Relaxed structures: Ru2B3

The amount of Y in Ru2B3 was varied, by putting it in place of one Ru atom in cells of 40 and 10 atoms. In each cell the atoms and the lattice relaxed.

Ru2B3 (P63/mmc), relaxed in vdW-DF2 (VASP):
{"group": "P6_3/mmc", "cell": {"a": 2.972, "c": 13.019}, "sites": [["B", "2c", "1/3", "2/3", 0.25], ["B", "4f", "1/3", "2/3", 0.0288], ["Ru", "4f", "1/3", "2/3", 0.6399]]}

Y substituting for Ru in Ru2B3 (P63/mmc), 6.25% Y, relaxed in r2SCAN (VASP):
{"group": "P3m1", "cell": {"a": 5.845, "c": 13.046}, "sites": [["B", "1a", 0, 0, 0.0322], ["B", "1a", 0, 0, 0.2501], ["B", "1a", 0, 0, 0.4711], ["B", "1c", "2/3", "1/3", 0.5294], ["B", "1c", "2/3", "1/3", 0.7454], ["B", "1c", "2/3", "1/3", 0.9746], ["B", "3d", 0, 0.5, 0.0318], ["B", "3d", 0.0015, 0.5007, 0.4661], ["B", "3d", 0.0033, 0.5017, 0.2477], ["B", "3d", 0.1652, 0.3303, 0.9718], ["B", "3d", 0.1684, 0.3369, 0.5176], ["B", "3d", 0.1866, 0.3731, 0.7635], ["Ru", "1a", 0, 0, 0.8668], ["Ru", "1c", "2/3", "1/3", 0.1413], ["Ru", "1c", "2/3", "1/3", 0.3588], ["Ru", "3d", 0.1659, 0.3318, 0.1389], ["Ru", "3d", 0.168, 0.3359, 0.3539], ["Ru", "3d", 0.5006, 0.0013, 0.8644], ["Ru", "3d", 0.5008, 0.0017, 0.6377], ["Y", "1a", 0, 0, 0.6502]]}

Y substituting for Ru in Ru2B3 (P63/mmc), 6.25% Y, relaxed in PBEsol (VASP):
{"group": "P3m1", "cell": {"a": 5.805, "c": 13.004}, "sites": [["B", "1a", 0, 0, 0.0323], ["B", "1a", 0, 0, 0.2498], ["B", "1a", 0, 0, 0.4702], ["B", "1c", "2/3", "1/3", 0.5297], ["B", "1c", "2/3", "1/3", 0.7465], ["B", "1c", "2/3", "1/3", 0.9741], ["B", "3d", 0.0001, 0.5001, 0.032], ["B", "3d", 0.001, 0.5005, 0.4661], ["B", "3d", 0.0031, 0.5015, 0.2479], ["B", "3d", 0.1653, 0.3305, 0.9715], ["B", "3d", 0.1687, 0.3373, 0.5186], ["B", "3d", 0.1856, 0.3711, 0.7624], ["Ru", "1a", 0, 0, 0.8661], ["Ru", "1c", "2/3", "1/3", 0.1413], ["Ru", "1c", "2/3", "1/3", 0.3587], ["Ru", "3d", 0.1659, 0.3318, 0.1392], ["Ru", "3d", 0.1678, 0.3356, 0.3542], ["Ru", "3d", 0.5006, 0.0012, 0.6379], ["Ru", "3d", 0.5008, 0.0016, 0.8642], ["Y", "1a", 0, 0, 0.6496]]}

Y substituting for Ru in Ru2B3 (P63/mmc), 6.25% Y, relaxed in vdW-DF2 (VASP):
{"group": "P3m1", "cell": {"a": 5.967, "c": 13.323}, "sites": [["B", "1a", 0, 0, 0.0304], ["B", "1a", 0, 0, 0.2509], ["B", "1a", 0, 0, 0.4753], ["B", "1c", "2/3", "1/3", 0.5276], ["B", "1c", "2/3", "1/3", 0.7442], ["B", "1c", "2/3", "1/3", 0.9766], ["B", "3d", 0.0034, 0.5017, 0.4688], ["B", "3d", 0.0035, 0.5017, 0.2476], ["B", "3d", 0.1652, 0.3304, 0.9736], ["B", "3d", 0.1663, 0.3327, 0.5151], ["B", "3d", 0.1862, 0.3725, 0.7642], ["B", "3d", 0.5002, 0.0004, 0.0295], ["Ru", "1a", 0, 0, 0.8671], ["Ru", "1c", "2/3", "1/3", 0.1415], ["Ru", "1c", "2/3", "1/3", 0.3595], ["Ru", "3d", 0.1658, 0.3317, 0.1384], ["Ru", "3d", 0.1686, 0.3371, 0.353], ["Ru", "3d", 0.5004, 0.0008, 0.8642], ["Ru", "3d", 0.5012, 0.0023, 0.6379], ["Y", "1a", 0, 0, 0.6503]]}

Y substituting for Ru in Ru2B3 (P63/mmc), 25% Y, relaxed in r2SCAN (VASP):
10
Lattice="2.9697 0 0 -1.4848 2.5718 0 0 0 13.742" pbc="T T T"
B 0 1.715 0.511
Ru 1.485 0.857 1.908
B 0 1.715 3.335
Ru 1.485 0.857 4.708
B 0 1.715 6.216
B 1.485 0.857 6.829
Y 0 1.715 8.86
B 1.485 0.857 10.797
Ru 0 1.715 12.074
B 1.485 0.857 13.472

Y substituting for Ru in Ru2B3 (P63/mmc), 25% Y, relaxed in PBEsol (VASP):
10
Lattice="2.9438 0 0 -1.4719 2.5494 0 0 0 13.708" pbc="T T T"
B 0 1.7 0.513
Ru 1.472 0.85 1.908
B 0 1.7 3.327
Ru 1.472 0.85 4.702
B 0 1.7 6.198
B 1.472 0.85 6.822
Y 0 1.7 8.831
B 1.472 0.85 10.758
Ru 0 1.7 12.042
B 1.472 0.85 13.438

Y substituting for Ru in Ru2B3 (P63/mmc), 25% Y, relaxed in vdW-DF2 (VASP):
10
Lattice="3.0339 0 0 -1.517 2.6275 0 0 0 14.0108" pbc="T T T"
B 0 1.752 0.491
Ru 1.517 0.876 1.937
B 0 1.752 3.405
Ru 1.517 0.876 4.794
B 0 1.752 6.394
B 1.517 0.876 6.94
Y 0 1.752 9.033
B 1.517 0.876 11.006
Ru 0 1.752 12.3
B 1.517 0.876 13.755
